Relaxed structures: Fe5Ni

Biaxial strain was applied to Fe5Ni in the (001) plane. Positive strain is tensile. Indices refer to the conventional cell of the ordered crystal (Cmmm). On the cubic axes of the simpler crystal in which Fe and Ni aren't told apart, (001) is of the type {110}. The atoms and the rest of the lattice relaxed, so that the only stress is the imposed one.

Fe5Ni (Cmmm), -1.5% biaxial strain in the (001) plane, spin-polarized, relaxed in PBE (GPAW):
{"group": "Cmmm", "cell": {"a": 3.982, "b": 8.516, "c": 4.093}, "sites": [["Fe", "2d", 0, 0, 0.5], ["Fe", "4i", 0, 0.1669, 0], ["Fe", "4j", 0, 0.3326, 0.5], ["Ni", "2b", 0, 0.5, 0]]}

Fe5Ni (Cmmm), -0.75% biaxial strain in the (001) plane, spin-polarized, relaxed in PBE (GPAW):
{"group": "Cmmm", "cell": {"a": 4.012, "b": 8.581, "c": 4.071}, "sites": [["Fe", "2d", 0, 0, 0.5], ["Fe", "4i", 0, 0.1669, 0], ["Fe", "4j", 0, 0.3326, 0.5], ["Ni", "2b", 0, 0.5, 0]]}

Fe5Ni (Cmmm), +0.75% biaxial strain in the (001) plane, spin-polarized, relaxed in PBE (GPAW):
{"group": "Cmmm", "cell": {"a": 4.073, "b": 8.71, "c": 4.023}, "sites": [["Fe", "2d", 0, 0, 0.5], ["Fe", "4i", 0, 0.1667, 0], ["Fe", "4j", 0, 0.3326, 0.5], ["Ni", "2b", 0, 0.5, 0]]}

Fe5Ni (Cmmm), +1.5% biaxial strain in the (001) plane, spin-polarized, relaxed in PBE (GPAW):
{"group": "Cmmm", "cell": {"a": 4.103, "b": 8.775, "c": 3.999}, "sites": [["Fe", "2d", 0, 0, 0.5], ["Fe", "4i", 0, 0.1666, 0], ["Fe", "4j", 0, 0.3327, 0.5], ["Ni", "2b", 0, 0.5, 0]]}

Fe5Ni (Cmmm), +1.5% biaxial strain in the (001) plane, other dimensions held, spin-polarized, relaxed in PBE (GPAW):
{"group": "Cmmm", "cell": {"a": 4.103, "b": 8.775, "c": 4.047}, "sites": [["Fe", "2d", 0, 0, 0.5], ["Fe", "4i", 0, 0.1666, 0], ["Fe", "4j", 0, 0.3326, 0.5], ["Ni", "2b", 0, 0.5, 0]]}
